Relaxed structures: SnSi11

In SnSi11, one Sn atom in 4 was replaced by Ga, In or Sb. All runs used one cell of 48 atoms, in which the atoms and the lattice relaxed.

Ga substituting for Sn in SnSi11 (P-4m2), 1 in 4, relaxed in r2SCAN (VASP):
{"group": "I-4m2", "cell": {"a": 7.77, "c": 33.327}, "sites": [["Ga", "2a", 0, 0, 0], ["Si", "4e", 0, 0, 0.1691], ["Si", "4e", 0, 0, 0.3314], ["Si", "4f", 0, 0.5, 0.169], ["Si", "4f", 0, 0.5, 0.6692], ["Si", "8h", 0.2499, 0.2501, 0.25], ["Si", "8i", 0, 0.2364, 0.047], ["Si", "8i", 0, 0.2495, 0.7095], ["Si", "8i", 0, 0.2501, 0.2095], ["Si", "8i", 0, 0.2502, 0.8713], ["Si", "8i", 0, 0.2507, 0.5486], ["Si", "8i", 0, 0.2513, 0.3718], ["Si", "16j", 0.2477, 0.249, 0.0877], ["Sn", "2b", 0, 0, 0.5], ["Sn", "4f", 0, 0.5, 0.0003]]}

Ga substituting for Sn in SnSi11 (P-4m2), 1 in 4, relaxed in PBEsol (VASP):
{"group": "I-4m2", "cell": {"a": 7.763, "c": 33.263}, "sites": [["Ga", "2a", 0, 0, 0], ["Si", "4e", 0, 0, 0.169], ["Si", "4e", 0, 0, 0.3315], ["Si", "4f", 0, 0.5, 0.169], ["Si", "4f", 0, 0.5, 0.6692], ["Si", "8h", 0.2499, 0.2501, 0.25], ["Si", "8i", 0, 0.2356, 0.0468], ["Si", "8i", 0, 0.2494, 0.7095], ["Si", "8i", 0, 0.2501, 0.2095], ["Si", "8i", 0, 0.2503, 0.8713], ["Si", "8i", 0, 0.2511, 0.5486], ["Si", "8i", 0, 0.2513, 0.3718], ["Si", "16j", 0.2474, 0.249, 0.0876], ["Sn", "2b", 0, 0, 0.5], ["Sn", "4f", 0, 0.5, 0.0006]]}

In substituting for Sn in SnSi11 (P-4m2), 1 in 4, spin-polarized, relaxed in r2SCAN (VASP):
{"group": "I-4m2", "cell": {"a": 7.785, "c": 33.508}, "sites": [["In", "2a", 0, 0, 0], ["Si", "4e", 0, 0, 0.1693], ["Si", "4e", 0, 0, 0.33], ["Si", "4f", 0, 0.5, 0.1693], ["Si", "4f", 0, 0.5, 0.6696], ["Si", "8h", 0.2499, 0.2501, 0.25], ["Si", "8i", 0, 0.2483, 0.3704], ["Si", "8i", 0, 0.2486, 0.05], ["Si", "8i", 0, 0.2498, 0.5487], ["Si", "8i", 0, 0.2501, 0.2097], ["Si", "8i", 0, 0.2502, 0.7099], ["Si", "8i", 0, 0.2506, 0.8709], ["Si", "16j", 0.2488, 0.2493, 0.4111], ["Sn", "2b", 0, 0, 0.5], ["Sn", "4f", 0, 0.5, 0]]}

In substituting for Sn in SnSi11 (P-4m2), 1 in 4, spin-polarized, relaxed in PBEsol (VASP):
{"group": "I-4m2", "cell": {"a": 7.778, "c": 33.441}, "sites": [["In", "2a", 0, 0, 0], ["Si", "4e", 0, 0, 0.1693], ["Si", "4e", 0, 0, 0.3299], ["Si", "4f", 0, 0.5, 0.1693], ["Si", "4f", 0, 0.5, 0.6696], ["Si", "8h", 0.2499, 0.2501, 0.25], ["Si", "8i", 0, 0.2482, 0.3704], ["Si", "8i", 0, 0.2482, 0.05], ["Si", "8i", 0, 0.2499, 0.5487], ["Si", "8i", 0, 0.2501, 0.2097], ["Si", "8i", 0, 0.2502, 0.71], ["Si", "8i", 0, 0.2506, 0.8709], ["Si", "16j", 0.2488, 0.2491, 0.4111], ["Sn", "2b", 0, 0, 0.5], ["Sn", "4f", 0, 0.5, 0.0001]]}

Sb substituting for Sn in SnSi11 (P-4m2), 1 in 4, relaxed in r2SCAN (VASP):
{"group": "I-4m2", "cell": {"a": 7.822, "c": 33.153}, "sites": [["Sb", "2a", 0, 0, 0], ["Si", "4e", 0, 0, 0.1697], ["Si", "4e", 0, 0, 0.3308], ["Si", "4f", 0, 0.5, 0.1697], ["Si", "4f", 0, 0.5, 0.6696], ["Si", "8h", 0.25, 0.25, 0.25], ["Si", "8i", 0, 0.2485, 0.549], ["Si", "8i", 0, 0.2498, 0.7097], ["Si", "8i", 0, 0.2499, 0.8705], ["Si", "8i", 0, 0.25, 0.2098], ["Si", "8i", 0, 0.2515, 0.371], ["Si", "8i", 0, 0.2546, 0.0494], ["Si", "16j", 0.2488, 0.2512, 0.9111], ["Sn", "2b", 0, 0, 0.5], ["Sn", "4f", 0, 0.5, 0.501]]}

Sb substituting for Sn in SnSi11 (P-4m2), 1 in 4, relaxed in PBEsol (VASP):
{"group": "I-4m2", "cell": {"a": 7.816, "c": 33.075}, "sites": [["Sb", "2a", 0, 0, 0], ["Si", "4e", 0, 0, 0.1697], ["Si", "4e", 0, 0, 0.3308], ["Si", "4f", 0, 0.5, 0.1697], ["Si", "4f", 0, 0.5, 0.6697], ["Si", "8h", 0.25, 0.25, 0.75], ["Si", "8i", 0, 0.2483, 0.5491], ["Si", "8i", 0, 0.2497, 0.7097], ["Si", "8i", 0, 0.2498, 0.8705], ["Si", "8i", 0, 0.25, 0.2099], ["Si", "8i", 0, 0.2518, 0.371], ["Si", "8i", 0, 0.2549, 0.0494], ["Si", "16j", 0.2487, 0.2511, 0.9111], ["Sn", "2b", 0, 0, 0.5], ["Sn", "4f", 0, 0.5, 0.5012]]}
